Relaxed structures: WMoS3Se

A uniaxial stress strained WMoS3Se along [0001]. Positive strain is tensile. The atoms and the rest of the lattice relaxed, so that the only stress is the imposed one.

WMoS3Se (P3m1), relaxed in LDA (GPAW):
{"group": "P3m1", "cell": {"a": 3.152, "c": 12.235}, "sites": [["Mo", "1a", 0, 0, 0.7475], ["S", "1a", 0, 0, 0.3831], ["S", "1c", "2/3", "1/3", 0.6214], ["S", "1c", "2/3", "1/3", 0.8734], ["Se", "1a", 0, 0, 0.1173], ["W", "1c", "2/3", "1/3", 0.2574]]}

WMoS3Se (P3m1), +1.2% uniaxial strain along [0001], relaxed in r2SCAN+D3(BJ) (VASP):
{"group": "P3m1", "cell": {"a": 3.2, "c": 12.668}, "sites": [["Mo", "1a", 0, 0, 0.7473], ["S", "1a", 0, 0, 0.3789], ["S", "1c", "2/3", "1/3", 0.6252], ["S", "1c", "2/3", "1/3", 0.8692], ["Se", "1a", 0, 0, 0.1221], ["W", "1c", "2/3", "1/3", 0.2573]]}

WMoS3Se (P3m1), +1.2% uniaxial strain along [0001], relaxed in rev-vdW-DF2 (Quantum ESPRESSO):
{"group": "P3m1", "cell": {"a": 3.201, "c": 12.693}, "sites": [["Mo", "1a", 0, 0, 0.7471], ["S", "1a", 0, 0, 0.3802], ["S", "1c", "2/3", "1/3", 0.6242], ["S", "1c", "2/3", "1/3", 0.8699], ["Se", "1a", 0, 0, 0.121], ["W", "1c", "2/3", "1/3", 0.2575]]}

WMoS3Se (P3m1), +1.2% uniaxial strain along [0001], relaxed in LDA (GPAW):
{"group": "P3m1", "cell": {"a": 3.151, "c": 12.381}, "sites": [["Mo", "1a", 0, 0, 0.7475], ["S", "1a", 0, 0, 0.3816], ["S", "1c", "2/3", "1/3", 0.6228], ["S", "1c", "2/3", "1/3", 0.872], ["Se", "1a", 0, 0, 0.1188], ["W", "1c", "2/3", "1/3", 0.2573]]}

WMoS3Se (P3m1), +2.4% uniaxial strain along [0001], relaxed in r2SCAN+D3(BJ) (VASP):
{"group": "P3m1", "cell": {"a": 3.199, "c": 12.818}, "sites": [["Mo", "1a", 0, 0, 0.7473], ["S", "1a", 0, 0, 0.3775], ["S", "1c", "2/3", "1/3", 0.6266], ["S", "1c", "2/3", "1/3", 0.8679], ["Se", "1a", 0, 0, 0.1235], ["W", "1c", "2/3", "1/3", 0.2573]]}

WMoS3Se (P3m1), +2.4% uniaxial strain along [0001], relaxed in rev-vdW-DF2 (Quantum ESPRESSO):
{"group": "P3m1", "cell": {"a": 3.2, "c": 12.843}, "sites": [["Mo", "1a", 0, 0, 0.7471], ["S", "1a", 0, 0, 0.3789], ["S", "1c", "2/3", "1/3", 0.6255], ["S", "1c", "2/3", "1/3", 0.8685], ["Se", "1a", 0, 0, 0.1224], ["W", "1c", "2/3", "1/3", 0.2575]]}

WMoS3Se (P3m1), +2.4% uniaxial strain along [0001], relaxed in LDA (GPAW):
{"group": "P3m1", "cell": {"a": 3.15, "c": 12.528}, "sites": [["Mo", "1a", 0, 0, 0.7475], ["S", "1a", 0, 0, 0.3802], ["S", "1c", "2/3", "1/3", 0.6242], ["S", "1c", "2/3", "1/3", 0.8706], ["Se", "1a", 0, 0, 0.1202], ["W", "1c", "2/3", "1/3", 0.2572]]}

WMoS3Se (P3m1), +3.6% uniaxial strain along [0001], relaxed in r2SCAN+D3(BJ) (VASP):
{"group": "P3m1", "cell": {"a": 3.198, "c": 12.968}, "sites": [["Mo", "1a", 0, 0, 0.7473], ["S", "1a", 0, 0, 0.3761], ["S", "1c", "2/3", "1/3", 0.6279], ["S", "1c", "2/3", "1/3", 0.8666], ["Se", "1a", 0, 0, 0.1248], ["W", "1c", "2/3", "1/3", 0.2572]]}

WMoS3Se (P3m1), +3.6% uniaxial strain along [0001], relaxed in rev-vdW-DF2 (Quantum ESPRESSO):
{"group": "P3m1", "cell": {"a": 3.199, "c": 12.994}, "sites": [["Mo", "1a", 0, 0, 0.7472], ["S", "1a", 0, 0, 0.3774], ["S", "1c", "2/3", "1/3", 0.6269], ["S", "1c", "2/3", "1/3", 0.8673], ["Se", "1a", 0, 0, 0.1238], ["W", "1c", "2/3", "1/3", 0.2574]]}

WMoS3Se (P3m1), +3.6% uniaxial strain along [0001], relaxed in LDA (GPAW):
{"group": "P3m1", "cell": {"a": 3.149, "c": 12.675}, "sites": [["Mo", "1a", 0, 0, 0.7474], ["S", "1a", 0, 0, 0.3789], ["S", "1c", "2/3", "1/3", 0.6255], ["S", "1c", "2/3", "1/3", 0.8692], ["Se", "1a", 0, 0, 0.1218], ["W", "1c", "2/3", "1/3", 0.2573]]}

WMoS3Se (P3m1), +3.6% uniaxial strain along [0001], other dimensions held, relaxed in r2SCAN+D3(BJ) (VASP):
{"group": "P3m1", "cell": {"a": 3.201, "c": 12.968}, "sites": [["Mo", "1a", 0, 0, 0.7472], ["S", "1a", 0, 0, 0.3762], ["S", "1c", "2/3", "1/3", 0.6279], ["S", "1c", "2/3", "1/3", 0.8665], ["Se", "1a", 0, 0, 0.125], ["W", "1c", "2/3", "1/3", 0.2573]]}

WMoS3Se (P3m1), +3.6% uniaxial strain along [0001], other dimensions held, relaxed in rev-vdW-DF2 (Quantum ESPRESSO):
{"group": "P3m1", "cell": {"a": 3.202, "c": 12.994}, "sites": [["Mo", "1a", 0, 0, 0.7471], ["S", "1a", 0, 0, 0.3774], ["S", "1c", "2/3", "1/3", 0.6269], ["S", "1c", "2/3", "1/3", 0.8672], ["Se", "1a", 0, 0, 0.1239], ["W", "1c", "2/3", "1/3", 0.2574]]}

WMoS3Se (P3m1), +3.6% uniaxial strain along [0001], other dimensions held, relaxed in LDA (GPAW):
{"group": "P3m1", "cell": {"a": 3.152, "c": 12.675}, "sites": [["Mo", "1a", 0, 0, 0.7475], ["S", "1a", 0, 0, 0.3786], ["S", "1c", "2/3", "1/3", 0.6257], ["S", "1c", "2/3", "1/3", 0.8692], ["Se", "1a", 0, 0, 0.1218], ["W", "1c", "2/3", "1/3", 0.2571]]}
